Relaxed structures: Na2O

In Na2O, one Na atom in 32 was replaced by Li or Mg. All runs used one cell of 48 atoms, in which the atoms and the lattice relaxed.

Na2O (Fm-3m), relaxed in r2SCAN (our DFT code):
{"group": "Fm-3m", "cell": {"a": 5.498}, "sites": [["Na", "8c", 0.25, 0.25, 0.25], ["O", "4a", 0, 0, 0]]}

Na2O (Fm-3m), relaxed in r2SCAN+D3(BJ) (our DFT code):
{"group": "Fm-3m", "cell": {"a": 5.451}, "sites": [["Na", "8c", 0.25, 0.25, 0.25], ["O", "4a", 0, 0, 0]]}

Li substituting for Na in Na2O (Fm-3m), 1 in 32, relaxed in r2SCAN (our DFT code):
{"group": "I-43m", "cell": {"a": 10.952}, "sites": [["Li", "2a", 0, 0, 0], ["Na", "6b", 0, 0, 0.5], ["Na", "8c", 0.2471, 0.2471, 0.7529], ["Na", "12d", 0, 0.25, 0.5], ["Na", "12e", 0, 0, 0.2465], ["Na", "24g", 0.0027, 0.249, 0.249], ["O", "8c", 0.1193, 0.1193, 0.8807], ["O", "24g", 0.1246, 0.3739, 0.6261]]}

Li substituting for Na in Na2O (Fm-3m), 1 in 32, relaxed in PBE (our DFT code):
{"group": "I-43m", "cell": {"a": 11.136}, "sites": [["Li", "2a", 0, 0, 0], ["Na", "6b", 0, 0, 0.5], ["Na", "8c", 0.2469, 0.2469, 0.2469], ["Na", "12d", 0, 0.25, 0.5], ["Na", "12e", 0, 0, 0.2458], ["Na", "24g", 0.0031, 0.2491, 0.7509], ["O", "8c", 0.1189, 0.1189, 0.1189], ["O", "24g", 0.1246, 0.3738, 0.3738]]}

Li substituting for Na in Na2O (Fm-3m), 1 in 32, relaxed in PBE+D3(BJ) (VASP):
{"group": "I-43m", "cell": {"a": 10.936}, "sites": [["Li", "2a", 0, 0, 0], ["Na", "6b", 0, 0, 0.5], ["Na", "8c", 0.2469, 0.2469, 0.2469], ["Na", "12d", 0, 0.25, 0.5], ["Na", "12e", 0, 0, 0.2466], ["Na", "24g", 0.0027, 0.2488, 0.7512], ["O", "8c", 0.1189, 0.1189, 0.1189], ["O", "24g", 0.1246, 0.3739, 0.3739]]}

Li substituting for Na in Na2O (Fm-3m), 1 in 32, relaxed in r2SCAN+D3(BJ) (our DFT code):
{"group": "I-43m", "cell": {"a": 10.859}, "sites": [["Li", "2a", 0, 0, 0], ["Na", "6b", 0, 0, 0.5], ["Na", "8c", 0.2471, 0.2471, 0.7529], ["Na", "12d", 0, 0.25, 0.5], ["Na", "12e", 0, 0, 0.2468], ["Na", "24g", 0.0025, 0.2489, 0.2489], ["O", "8c", 0.1193, 0.1193, 0.8807], ["O", "24g", 0.1246, 0.3739, 0.6261]]}

Mg substituting for Na in Na2O (Fm-3m), 1 in 32, relaxed in r2SCAN (our DFT code):
{"group": "I-43m", "cell": {"a": 11.022}, "sites": [["Mg", "2a", 0, 0, 0], ["Na", "6b", 0, 0, 0.5], ["Na", "8c", 0.2446, 0.2446, 0.2446], ["Na", "12d", 0, 0.25, 0.5], ["Na", "12e", 0, 0, 0.256], ["Na", "24g", 0.0071, 0.2494, 0.7506], ["O", "8c", 0.1089, 0.1089, 0.1089], ["O", "24g", 0.1237, 0.3726, 0.3726]]}

Mg substituting for Na in Na2O (Fm-3m), 1 in 32, relaxed in PBE (our DFT code):
{"group": "I-43m", "cell": {"a": 11.21}, "sites": [["Mg", "2a", 0, 0, 0], ["Na", "6b", 0, 0, 0.5], ["Na", "8c", 0.2441, 0.2441, 0.2441], ["Na", "12d", 0, 0.25, 0.5], ["Na", "12e", 0, 0, 0.2552], ["Na", "24g", 0.0082, 0.2497, 0.7503], ["O", "8c", 0.1083, 0.1083, 0.1083], ["O", "24g", 0.1237, 0.3724, 0.3724]]}

Mg substituting for Na in Na2O (Fm-3m), 1 in 32, relaxed in PBE+D3(BJ) (VASP):
{"group": "I-43m", "cell": {"a": 11.005}, "sites": [["Mg", "2a", 0, 0, 0], ["Na", "6b", 0, 0, 0.5], ["Na", "8c", 0.244, 0.244, 0.244], ["Na", "12d", 0, 0.25, 0.5], ["Na", "12e", 0, 0, 0.2567], ["Na", "24g", 0.0071, 0.2492, 0.7508], ["O", "8c", 0.1094, 0.1094, 0.1094], ["O", "24g", 0.1236, 0.3725, 0.3725]]}

Mg substituting for Na in Na2O (Fm-3m), 1 in 32, relaxed in r2SCAN+D3(BJ) (our DFT code):
{"group": "I-43m", "cell": {"a": 10.927}, "sites": [["Mg", "2a", 0, 0, 0], ["Na", "6b", 0, 0, 0.5], ["Na", "8c", 0.2445, 0.2445, 0.2445], ["Na", "12d", 0, 0.25, 0.5], ["Na", "12e", 0, 0, 0.2567], ["Na", "24g", 0.0067, 0.2492, 0.7508], ["O", "8c", 0.1094, 0.1094, 0.1094], ["O", "24g", 0.1237, 0.3726, 0.3726]]}
